Relaxed structures: Nb2Ni3Si

One point defect at a time was put into Nb2Ni3Si: Si vacancy; Nb-on-Ni antisite; Nb vacancy. The perfect cell has 36 atoms. Its lattice was held, and the atoms relaxed.

Nb2Ni3Si (P63/mmc), relaxed in r2SCAN:
{"group": "P6_3/mmc", "cell": {"a": 4.826, "c": 7.641}, "sites": [["Nb", "4f", "1/3", "2/3", 0.5593], ["Ni", "6h", 0.169, 0.3379, 0.25], ["Si", "2a", 0, 0, 0]]}

Nb2Ni3Si (P63/mmc), relaxed in PBEsol:
{"group": "P6_3/mmc", "cell": {"a": 4.809, "c": 7.597}, "sites": [["Nb", "4f", "1/3", "2/3", 0.0589], ["Ni", "6h", 0.1692, 0.3383, 0.75], ["Si", "2a", 0, 0, 0]]}

A neutral Si vacancy in Nb2Ni3Si (P63/mmc), 36-atom cell, relaxed in r2SCAN:
{"group": "R-3", "cell": {"a": 8.358, "c": 22.923}, "sites": [["Nb", "18f", 0.0001, 0.3331, 0.6438], ["Nb", "18f", 0.0005, 0.3324, 0.1824], ["Ni", "18f", 0.0001, 0.1651, 0.0787], ["Ni", "18f", 0.0024, 0.1711, 0.7487], ["Ni", "18f", 0.0027, 0.8316, 0.5846], ["Si", "3b", 0, 0, 0.5], ["Si", "6c", 0, 0, 0.1662], ["Si", "6c", 0, 0, 0.3333]]}

A neutral Si vacancy in Nb2Ni3Si (P63/mmc), 36-atom cell, relaxed in PBEsol:
{"group": "R-3", "cell": {"a": 8.329, "c": 22.79}, "sites": [["Nb", "18f", 0.0003, 0.3341, 0.6894], ["Nb", "18f", 0.0007, 0.6685, 0.1824], ["Ni", "18f", 0, 0.8348, 0.0786], ["Ni", "18f", 0.0024, 0.8312, 0.7489], ["Ni", "18f", 0.0026, 0.1713, 0.5845], ["Si", "3b", 0, 0, 0.5], ["Si", "6c", 0, 0, 0.166], ["Si", "6c", 0, 0, 0.3332]]}

A neutral Nb-on-Ni antisite in Nb2Ni3Si (P63/mmc), 36-atom cell, relaxed in r2SCAN:
{"group": "C2", "cell": {"a": 14.477, "b": 8.358, "c": 9.037, "beta": 122.27}, "sites": [["Nb", "2b", 0, 0.7658, 0.5], ["Nb", "4c", 0.0639, 0.2478, 0.6908], ["Nb", "4c", 0.065, 0.4151, 0.1916], ["Nb", "4c", 0.104, 0.7521, 0.3061], ["Nb", "4c", 0.1082, 0.9075, 0.8254], ["Nb", "4c", 0.2287, 0.9188, 0.1886], ["Nb", "4c", 0.2317, 0.7509, 0.6902], ["Ni", "2a", 0, 0.9144, 0], ["Ni", "4c", 0.0827, 0.6649, 0.0029], ["Ni", "4c", 0.0835, 0.1677, 0.9993], ["Ni", "4c", 0.0838, 0.0131, 0.4998], ["Ni", "4c", 0.0841, 0.4964, 0.5001], ["Ni", "4c", 0.1675, 0.412, 0.0037], ["Ni", "4c", 0.1706, 0.2563, 0.5005], ["Ni", "4c", 0.2474, 0.1663, 0.996], ["Ni", "4c", 0.2483, 0.5024, 0.5001], ["Si", "4c", 0.0826, 0.0841, 0.2501], ["Si", "4c", 0.0866, 0.5709, 0.7616], ["Si", "4c", 0.2493, 0.0836, 0.749]]}

A neutral Nb-on-Ni antisite in Nb2Ni3Si (P63/mmc), 36-atom cell, relaxed in PBEsol:
{"group": "C2", "cell": {"a": 14.427, "b": 8.329, "c": 8.991, "beta": 122.34}, "sites": [["Nb", "2a", 0, 0.5987, 0], ["Nb", "4c", 0.0638, 0.0813, 0.1907], ["Nb", "4c", 0.0654, 0.2484, 0.6919], ["Nb", "4c", 0.1041, 0.5855, 0.8066], ["Nb", "4c", 0.1082, 0.7412, 0.3252], ["Nb", "4c", 0.2287, 0.7519, 0.6894], ["Nb", "4c", 0.2315, 0.5844, 0.1897], ["Ni", "2b", 0, 0.7474, 0.5], ["Ni", "4c", 0.0825, 0.4986, 0.5027], ["Ni", "4c", 0.0835, 0.8462, 0.9998], ["Ni", "4c", 0.0837, 0.0011, 0.4993], ["Ni", "4c", 0.0841, 0.3299, 0], ["Ni", "4c", 0.1676, 0.2451, 0.5038], ["Ni", "4c", 0.1704, 0.0896, 0.0005], ["Ni", "4c", 0.2474, 0.9998, 0.4964], ["Ni", "4c", 0.2482, 0.3355, 0.0001], ["Si", "4c", 0.0825, 0.9175, 0.7499], ["Si", "4c", 0.0866, 0.4038, 0.2615], ["Si", "4c", 0.2493, 0.917, 0.2492]]}

A neutral Nb vacancy in Nb2Ni3Si (P63/mmc), 36-atom cell, relaxed in r2SCAN:
{"group": "R3", "cell": {"a": 8.358, "c": 22.923}, "sites": [["Nb", "3a", 0, 0, 0.1982], ["Nb", "3a", 0, 0, 0.5193], ["Nb", "3a", 0, 0, 0.6493], ["Nb", "3a", 0, 0, 0.8562], ["Nb", "3a", 0, 0, 0.9837], ["Nb", "9b", 0.0008, 0.3054, 0.3492], ["Nb", "9b", 0.0114, 0.3396, 0.812], ["Ni", "9b", 0.0001, 0.4956, 0.2493], ["Ni", "9b", 0.0004, 0.8359, 0.4157], ["Ni", "9b", 0.0008, 0.5003, 0.5828], ["Ni", "9b", 0.0011, 0.8366, 0.7503], ["Ni", "9b", 0.1639, 0.1622, 0.0849], ["Ni", "9b", 0.1669, 0.3348, 0.2495], ["Si", "9b", 0.0028, 0.6626, 0.166], ["Si", "9b", 0.0139, 0.68, 0.667]]}

A neutral Nb vacancy in Nb2Ni3Si (P63/mmc), 36-atom cell, relaxed in PBEsol:
{"group": "R3", "cell": {"a": 8.329, "c": 22.79}, "sites": [["Nb", "3a", 0, 0, 0.0163], ["Nb", "3a", 0, 0, 0.1441], ["Nb", "3a", 0, 0, 0.3508], ["Nb", "3a", 0, 0, 0.4808], ["Nb", "3a", 0, 0, 0.802], ["Nb", "9b", 0.005, 0.3274, 0.8546], ["Nb", "9b", 0.0269, 0.3594, 0.3172], ["Ni", "9b", 0.0013, 0.8377, 0.9151], ["Ni", "9b", 0.0016, 0.5, 0.0839], ["Ni", "9b", 0.162, 0.3334, 0.084], ["Ni", "9b", 0.1642, 0.1638, 0.5843], ["Ni", "9b", 0.1643, 0.1634, 0.2498], ["Ni", "9b", 0.1668, 0.3344, 0.7506], ["Si", "9b", 0.0006, 0.6542, 0.6664], ["Si", "9b", 0.0068, 0.6706, 0.1674]]}
